Relaxed structures: Sc5Bi4Se

In Sc5Bi4Se, every Se atom was replaced by S or Te. Each began in the structure of Sc5Bi4Se, and the atoms and the lattice relaxed within its symmetry.

Sc5Bi4Se (Immm), relaxed in GAM (VASP):
{"group": "Immm", "cell": {"a": 4.164, "b": 6.011, "c": 21.466}, "sites": [["Bi", "4j", 0, 0.5, 0.1919], ["Bi", "4j", 0, 0.5, 0.3975], ["Sc", "2a", 0, 0, 0], ["Sc", "4i", 0, 0, 0.206], ["Sc", "4i", 0, 0, 0.4144], ["Se", "2d", 0, 0.5, 0]]}

Sc5Bi4S (Immm), relaxed in PBEsol (VASP):
{"group": "Immm", "cell": {"a": 4.03, "b": 5.837, "c": 20.711}, "sites": [["Bi", "4j", 0, 0.5, 0.1918], ["Bi", "4j", 0, 0.5, 0.3988], ["S", "2d", 0, 0.5, 0], ["Sc", "2a", 0, 0, 0], ["Sc", "4i", 0, 0, 0.2046], ["Sc", "4i", 0, 0, 0.4162]]}

Sc5Bi4Te (Immm), relaxed in PBEsol (VASP):
{"group": "Immm", "cell": {"a": 4.184, "b": 5.914, "c": 20.913}, "sites": [["Bi", "4j", 0, 0.5, 0.1994], ["Bi", "4j", 0, 0.5, 0.4003], ["Sc", "2a", 0, 0, 0], ["Sc", "4i", 0, 0, 0.2003], ["Sc", "4i", 0, 0, 0.4001], ["Te", "2d", 0, 0.5, 0]]}

Sc5Bi4Te (Immm), relaxed in GAM (VASP):
{"group": "Immm", "cell": {"a": 4.282, "b": 6.068, "c": 21.484}, "sites": [["Bi", "4j", 0, 0.5, 0.1985], ["Bi", "4j", 0, 0.5, 0.3996], ["Sc", "2a", 0, 0, 0], ["Sc", "4i", 0, 0, 0.2012], ["Sc", "4i", 0, 0, 0.4019], ["Te", "2d", 0, 0.5, 0]]}

Sc5Bi4Te (Immm), held on the lattice of Sc5Bi4Se, relaxed in r2SCAN (VASP):
{"group": "Immm", "cell": {"a": 4.16, "b": 5.932, "c": 20.956}, "sites": [["Bi", "4j", 0, 0.5, 0.1996], ["Bi", "4j", 0, 0.5, 0.4004], ["Sc", "2a", 0, 0, 0], ["Sc", "4i", 0, 0, 0.2001], ["Sc", "4i", 0, 0, 0.3993], ["Te", "2d", 0, 0.5, 0]]}

Sc5Bi4Te (Immm), held on the lattice of Sc5Bi4Se, relaxed in PBEsol (VASP):
{"group": "Immm", "cell": {"a": 4.1, "b": 5.859, "c": 20.733}, "sites": [["Bi", "4j", 0, 0.5, 0.1992], ["Bi", "4j", 0, 0.5, 0.4001], ["Sc", "2a", 0, 0, 0], ["Sc", "4i", 0, 0, 0.2004], ["Sc", "4i", 0, 0, 0.4006], ["Te", "2d", 0, 0.5, 0]]}

Sc5Bi4Te (Immm), held on the lattice of Sc5Bi4Se, relaxed in GAM (VASP):
{"group": "Immm", "cell": {"a": 4.164, "b": 6.011, "c": 21.465}, "sites": [["Bi", "4j", 0, 0.5, 0.1984], ["Bi", "4j", 0, 0.5, 0.3995], ["Sc", "2a", 0, 0, 0], ["Sc", "4i", 0, 0, 0.2013], ["Sc", "4i", 0, 0, 0.4024], ["Te", "2d", 0, 0.5, 0]]}
